Relaxed structures: Mo4SeTe7

Biaxial strain was applied to Mo4SeTe7 in the (001) plane. Positive strain is tensile. Indices refer to the conventional cell of the ordered crystal (Pm). On the hexagonal axes of the simpler crystal in which Se and Te aren't told apart, (001) is of the type {0001}. The atoms and the rest of the lattice relaxed, so that the only stress is the imposed one.

Mo4SeTe7 (Pm), relaxed in rev-vdW-DF2 (VASP):
{"group": "Pm", "cell": {"a": 6.068, "b": 3.505, "c": 13.982, "beta": 90.03}, "sites": [["Mo", "1a", 0.1658, 0, 0.7482], ["Mo", "1a", 0.8274, 0, 0.2545], ["Mo", "1b", 0.3403, 0.5, 0.2544], ["Mo", "1b", 0.6667, 0.5, 0.7489], ["Se", "1b", 0.6675, 0.5, 0.3695], ["Te", "1a", 0.1659, 0, 0.1254], ["Te", "1a", 0.1668, 0, 0.384], ["Te", "1a", 0.8314, 0, 0.6176], ["Te", "1a", 0.8336, 0, 0.8793], ["Te", "1b", 0.3325, 0.5, 0.8791], ["Te", "1b", 0.334, 0.5, 0.6181], ["Te", "1b", 0.6681, 0.5, 0.1211]]}

Mo4SeTe7 (Pm), -1.5% biaxial strain in the (001) plane, relaxed in rev-vdW-DF2 (VASP):
{"group": "Pm", "cell": {"a": 5.977, "b": 3.452, "c": 14.094, "beta": 90.04}, "sites": [["Mo", "1a", 0.1657, 0, 0.7483], ["Mo", "1a", 0.8279, 0, 0.2545], ["Mo", "1b", 0.3397, 0.5, 0.2543], ["Mo", "1b", 0.6667, 0.5, 0.749], ["Se", "1b", 0.6676, 0.5, 0.3697], ["Te", "1a", 0.1659, 0, 0.1248], ["Te", "1a", 0.1668, 0, 0.3844], ["Te", "1a", 0.8315, 0, 0.6172], ["Te", "1a", 0.8336, 0, 0.8798], ["Te", "1b", 0.3326, 0.5, 0.8795], ["Te", "1b", 0.3339, 0.5, 0.6177], ["Te", "1b", 0.6679, 0.5, 0.1208]]}

Mo4SeTe7 (Pm), +1.5% biaxial strain in the (001) plane, relaxed in rev-vdW-DF2 (VASP):
{"group": "Pm", "cell": {"a": 6.159, "b": 3.557, "c": 13.873, "beta": 90.04}, "sites": [["Mo", "1a", 0.1659, 0, 0.7482], ["Mo", "1a", 0.8267, 0, 0.2545], ["Mo", "1b", 0.3406, 0.5, 0.2544], ["Mo", "1b", 0.6669, 0.5, 0.7489], ["Se", "1b", 0.6673, 0.5, 0.3693], ["Te", "1a", 0.1657, 0, 0.1259], ["Te", "1a", 0.1668, 0, 0.3836], ["Te", "1a", 0.8315, 0, 0.618], ["Te", "1a", 0.8339, 0, 0.8789], ["Te", "1b", 0.3327, 0.5, 0.8786], ["Te", "1b", 0.3341, 0.5, 0.6184], ["Te", "1b", 0.668, 0.5, 0.1213]]}

Mo4SeTe7 (Pm), +3% biaxial strain in the (001) plane, relaxed in rev-vdW-DF2 (VASP):
{"group": "Pm", "cell": {"a": 6.25, "b": 3.61, "c": 13.761, "beta": 90.03}, "sites": [["Mo", "1a", 0.1659, 0, 0.7482], ["Mo", "1a", 0.8263, 0, 0.2545], ["Mo", "1b", 0.3412, 0.5, 0.2543], ["Mo", "1b", 0.6667, 0.5, 0.749], ["Se", "1b", 0.6672, 0.5, 0.369], ["Te", "1a", 0.1658, 0, 0.1262], ["Te", "1a", 0.1668, 0, 0.3832], ["Te", "1a", 0.8315, 0, 0.6184], ["Te", "1a", 0.8337, 0, 0.8786], ["Te", "1b", 0.3325, 0.5, 0.8784], ["Te", "1b", 0.3341, 0.5, 0.6188], ["Te", "1b", 0.6682, 0.5, 0.1214]]}

Mo4SeTe7 (Pm), +3% biaxial strain in the (001) plane, other dimensions held, relaxed in rev-vdW-DF2 (VASP):
{"group": "Pm", "cell": {"a": 6.25, "b": 3.61, "c": 13.982, "beta": 90.03}, "sites": [["Mo", "1a", 0.1659, 0, 0.7483], ["Mo", "1a", 0.8265, 0, 0.2543], ["Mo", "1b", 0.3412, 0.5, 0.2543], ["Mo", "1b", 0.6666, 0.5, 0.749], ["Se", "1b", 0.6674, 0.5, 0.3671], ["Te", "1a", 0.1659, 0, 0.1281], ["Te", "1a", 0.1668, 0, 0.3814], ["Te", "1a", 0.8316, 0, 0.6203], ["Te", "1a", 0.8336, 0, 0.8768], ["Te", "1b", 0.3325, 0.5, 0.8766], ["Te", "1b", 0.3338, 0.5, 0.6206], ["Te", "1b", 0.6681, 0.5, 0.1232]]}
